Relaxed structures: FeSb

Films of FeSb with (11-20) faces were cut to different thicknesses. Each has the bulk's composition, and bare surfaces. The in-plane lattice was held at the bulk's, and all atoms relaxed.

FeSb (P63/mmc), spin-polarized, relaxed in PBE (Quantum ESPRESSO):
{"group": "P6_3/mmc", "cell": {"a": 4.045, "c": 5.004}, "sites": [["Fe", "2a", 0, 0, 0], ["Sb", "2d", "1/3", "2/3", 0.75]]}

The (11-20) surface of FeSb (P63/mmc), 4.0 Å film, spin-polarized, relaxed in PBE (Quantum ESPRESSO):
8
Lattice="5.0038 0 0 0 7.007 0 0 0 15.0078" pbc="T T F"
Sb 1.251 1.75 6.077
Sb 3.753 5.257 6.077
Fe 0 0 7.505
Fe 2.502 0 7.505
Fe 0 3.503 7.502
Fe 2.502 3.503 7.502
Sb 3.753 1.753 8.93
Sb 1.251 5.254 8.93

The (11-20) surface of FeSb (P63/mmc), 6.0 Å film, spin-polarized, relaxed in PBE (Quantum ESPRESSO):
12
Lattice="5.0038 0 0 0 7.007 0 0 0 17.0156" pbc="T T F"
Sb 1.251 1.161 6.452
Fe 0 3.503 6.493
Fe 2.502 3.503 6.493
Sb 3.753 5.846 6.452
Fe 0 0 8.508
Fe 2.502 0 8.508
Sb 3.753 2.274 8.508
Sb 1.251 4.733 8.508
Fe 0 3.503 10.523
Fe 2.502 3.503 10.523
Sb 1.251 1.161 10.564
Sb 3.753 5.846 10.564

The (11-20) surface of FeSb (P63/mmc), 8.0 Å film, spin-polarized, relaxed in PBE (Quantum ESPRESSO):
16
Lattice="5.0038 0 0 0 7.007 0 0 0 19.0234" pbc="T T F"
Sb 1.251 1.214 6.421
Sb 3.753 5.793 6.421
Fe 0 3.503 6.566
Fe 2.502 3.503 6.566
Fe 0 0 8.406
Fe 2.502 0 8.406
Sb 3.753 2.32 8.565
Sb 1.251 4.687 8.565
Sb 1.251 1.183 10.459
Sb 3.753 5.824 10.459
Fe 0 3.503 10.617
Fe 2.502 3.503 10.617
Fe 0 0 12.457
Fe 2.502 0 12.457
Sb 3.753 2.289 12.602
Sb 1.251 4.718 12.602
